Monoclinic MgCd7S4Te2Se2 from first principles

This crystal was modelled from Cd2SSe (P3m1; itself made from CdS by substitution) by making a 2 + 2 superlattice of Se and Te (10-10) planes, then replacing 12.5% of the Cd by Mg in an ordered pattern.

VASP relaxed the cell in PBEsol, with PBE PAW potentials (Mg, S, Se, Cd, Te), a 450 eV cutoff, Gaussian smearing of 0.02 eV. A copy was also relaxed with the machine-learned potential PET-MAD-S 1.6+D3(BJ).

Computing times, on virtual CPUs of a shared server
Method | k-points | One run
PBEsol (VASP) | 6×4×2 | 4.7 min on 2 CPUs
PET-MAD-S 1.6+D3(BJ) | n/a | under 1 s on 1 CPU
One run is the wall time to compute the 16-atom cell from scratch, at fixed geometry with those k-points, plus any analysis of its bands, orbitals and charges, which differs between methods.

Spin-orbit coupling is left out of the properties listed below, though the crystal holds Te. The formation energy's elemental references include the S8 molecule.

Band gap (eV): PBEsol gives 0.32
Formation energy (eV/atom): PBEsol gives −0.600, PET-MAD-S 1.6+D3(BJ) gives −0.812
Volume per atom (Å³): PBEsol gives 27.57, PET-MAD-S 1.6+D3(BJ) gives 27.66
Bulk modulus (GPa): PET-MAD-S 1.6+D3(BJ) gives 52

In PBEsol the gap is direct in this ordered cell; the valence edge is mainly Te p; the conduction edge is mainly Cd s and S s.

At 0 K, PET-MAD-S 1.6+D3(BJ) finds no imaginary vibration in a supercell of 64 atoms.

The crystal is monoclinic (Pm). Its primitive cell in extended XYZ format, in Å:
16
Lattice="4.2783 0 0 0 6.9843 -0.001 0 -0.002 14.7625" pbc="T T T"
S 2.139 2.668 1.165
S 2.139 2.689 8.616
S 0 2.658 4.965
S 0 2.668 12.285
Te 0 5.988 14.671
Te 2.139 6.079 3.745
Se 0 6.121 7.5
Se 2.139 6.121 11.018
Mg 0 3.188 14.731
Cd 0 3.467 7.406
Cd 2.139 3.286 3.677
Cd 2.139 3.465 11.075
Cd 2.139 0.15 1.202
Cd 2.139 0.154 8.616
Cd 0 0.145 5.107
Cd 0 0.136 12.156